Relaxed structures: K2NaCdF6

In K2NaCdF6, one Cd atom in 4 was replaced by Al or Hg. All runs used one cell of 40 atoms, in which the atoms and the lattice relaxed.

Al substituting for Cd in K2NaCdF6 (I4/m), 1 in 4, relaxed in r2SCAN:
{"group": "I4/m", "cell": {"a": 8.388, "c": 17.154}, "sites": [["Al", "2a", 0, 0, 0], ["Cd", "2b", 0, 0, 0.5], ["Cd", "4d", 0, 0.5, 0.25], ["F", "4e", 0, 0, 0.1069], ["F", "4e", 0, 0, 0.3763], ["F", "8g", 0, 0.5, 0.1262], ["F", "8h", 0.0225, 0.7836, 0], ["F", "8h", 0.0432, 0.7525, 0.5], ["F", "16i", 0.0609, 0.2556, 0.2485], ["K", "16i", 0.2442, 0.7514, 0.1205], ["Na", "4c", 0, 0.5, 0], ["Na", "4e", 0, 0, 0.2439]]}

Al substituting for Cd in K2NaCdF6 (I4/m), 1 in 4, relaxed in PBEsol:
{"group": "I4/m", "cell": {"a": 8.409, "c": 17.237}, "sites": [["Al", "2a", 0, 0, 0], ["Cd", "2b", 0, 0, 0.5], ["Cd", "4d", 0, 0.5, 0.25], ["F", "4e", 0, 0, 0.1068], ["F", "4e", 0, 0, 0.3773], ["F", "8g", 0, 0.5, 0.1267], ["F", "8h", 0.0295, 0.7843, 0], ["F", "8h", 0.0543, 0.7544, 0.5], ["F", "16i", 0.0632, 0.2566, 0.2486], ["K", "16i", 0.2437, 0.7522, 0.1214], ["Na", "4c", 0, 0.5, 0], ["Na", "4e", 0, 0, 0.2448]]}

Al substituting for Cd in K2NaCdF6 (I4/m), 1 in 4, relaxed in r2SCAN+SOC:
{"group": "I4/m", "cell": {"a": 8.386, "c": 17.152}, "sites": [["Al", "2a", 0, 0, 0], ["Cd", "2b", 0, 0, 0.5], ["Cd", "4d", 0, 0.5, 0.25], ["F", "4e", 0, 0, 0.1069], ["F", "4e", 0, 0, 0.3763], ["F", "8g", 0, 0.5, 0.1262], ["F", "8h", 0.0211, 0.7833, 0], ["F", "8h", 0.0417, 0.7524, 0.5], ["F", "16i", 0.0612, 0.2557, 0.2485], ["K", "16i", 0.2442, 0.7516, 0.1202], ["Na", "4c", 0, 0.5, 0], ["Na", "4e", 0, 0, 0.244]]}

Hg substituting for Cd in K2NaCdF6 (I4/m), 1 in 4, relaxed in r2SCAN:
{"group": "I4/m", "cell": {"a": 8.489, "c": 17.483}, "sites": [["Cd", "2b", 0, 0, 0.5], ["Cd", "4d", 0, 0.5, 0.25], ["F", "4e", 0, 0, 0.1196], ["F", "4e", 0, 0, 0.376], ["F", "8g", 0, 0.5, 0.1268], ["F", "8h", 0.0551, 0.7544, 0.5], ["F", "8h", 0.0692, 0.7611, 0], ["F", "16i", 0.052, 0.2543, 0.2481], ["Hg", "2a", 0, 0, 0], ["K", "16i", 0.2387, 0.7581, 0.3713], ["Na", "4c", 0, 0.5, 0], ["Na", "4e", 0, 0, 0.249]]}

Hg substituting for Cd in K2NaCdF6 (I4/m), 1 in 4, relaxed in PBEsol:
{"group": "I4/m", "cell": {"a": 8.517, "c": 17.532}, "sites": [["Cd", "2b", 0, 0, 0.5], ["Cd", "4d", 0, 0.5, 0.25], ["F", "4e", 0, 0, 0.1193], ["F", "4e", 0, 0, 0.3765], ["F", "8g", 0, 0.5, 0.1273], ["F", "8h", 0.0565, 0.7555, 0.5], ["F", "8h", 0.0737, 0.7632, 0], ["F", "16i", 0.0562, 0.2557, 0.2486], ["Hg", "2a", 0, 0, 0], ["K", "16i", 0.2368, 0.7574, 0.3713], ["Na", "4c", 0, 0.5, 0], ["Na", "4e", 0, 0, 0.2489]]}

Hg substituting for Cd in K2NaCdF6 (I4/m), 1 in 4, relaxed in r2SCAN+SOC:
{"group": "I4/m", "cell": {"a": 8.488, "c": 17.481}, "sites": [["Cd", "2b", 0, 0, 0.5], ["Cd", "4d", 0, 0.5, 0.25], ["F", "4e", 0, 0, 0.1192], ["F", "4e", 0, 0, 0.3759], ["F", "8g", 0, 0.5, 0.1266], ["F", "8h", 0.0552, 0.7543, 0.5], ["F", "8h", 0.0691, 0.7623, 0], ["F", "16i", 0.0512, 0.2541, 0.248], ["Hg", "2a", 0, 0, 0], ["K", "16i", 0.2377, 0.7584, 0.371], ["Na", "4c", 0, 0.5, 0], ["Na", "4e", 0, 0, 0.2488]]}
